Computed properties of ZnNiBi2 (P-3m1)

This crystal was modelled from PdNiBi2 (P-3m1; itself made from PdPtBi2 by substitution) by replacing Pd by Zn.

We optimised the atoms and lattice with plane-wave PBE in VASP, keeping the symmetry. For comparison we relaxed it with the machine-learned potential MACE-MPA-0.

Computing times, on virtual CPUs of a shared server
Method | k-points | One run
PBE (VASP) | 11×11×7 | not given
r2SCAN (GPAW) | 11×11×7 | 3.4 min on 6 CPUs
MACE-MPA-0 | n/a | under 1 s on 1 CPU
One run is the wall time to compute the 4-atom cell from scratch, at fixed geometry with those k-points, plus any analysis of its bands, orbitals and charges, which differs between methods.

The density of states is a broadened average over interpolated bands, and can be 20% or more from the value at the Fermi level itself. The properties listed below are for a state with no moment on Ni. The Fermi velocity is from interpolated bands, which at times puts it 10 to 20% too low.

The crystal is trigonal (P-3m1). Its primitive cell in POSCAR format:
ZnNiBi2
1.0
4.4845 0 0
-2.2422 3.8837 0
0 0 5.1431
Ni Zn Bi
1 1 2
Direct
0 0 0
0 0 0.5
0.3333 0.6667 0.2153
0.6667 0.3333 0.7847

Property | Method and value
Formation energy (eV/atom) | PBE gives −0.017, MACE-MPA-0 gives −0.027
Volume per atom (Å³) | PBE gives 22.39, MACE-MPA-0 gives 22.45
Bulk modulus (GPa) | MACE-MPA-0 gives 62
Density of states at E_F (states/eV per atom) | PBE gives 0.46
Shear modulus (GPa) | MACE-MPA-0 gives 28
Debye temperature from elasticity (K) | MACE-MPA-0 gives 196
Highest phonon at Γ (cm⁻¹) | MACE-MPA-0 gives 161
Mean Fermi velocity (10⁵ m/s) | PBE gives 6.2

It has no band gap in PBE, and the states at the Fermi level are mainly Ni d and Bi p. Local-orbital vdW-DF-C09 in the program SIESTA disagrees on the highest TO phonon at Γ, giving 221 cm⁻¹.

At 0 K, local-orbital vdW-DF-C09 in the program SIESTA finds no imaginary vibration at the zone centre.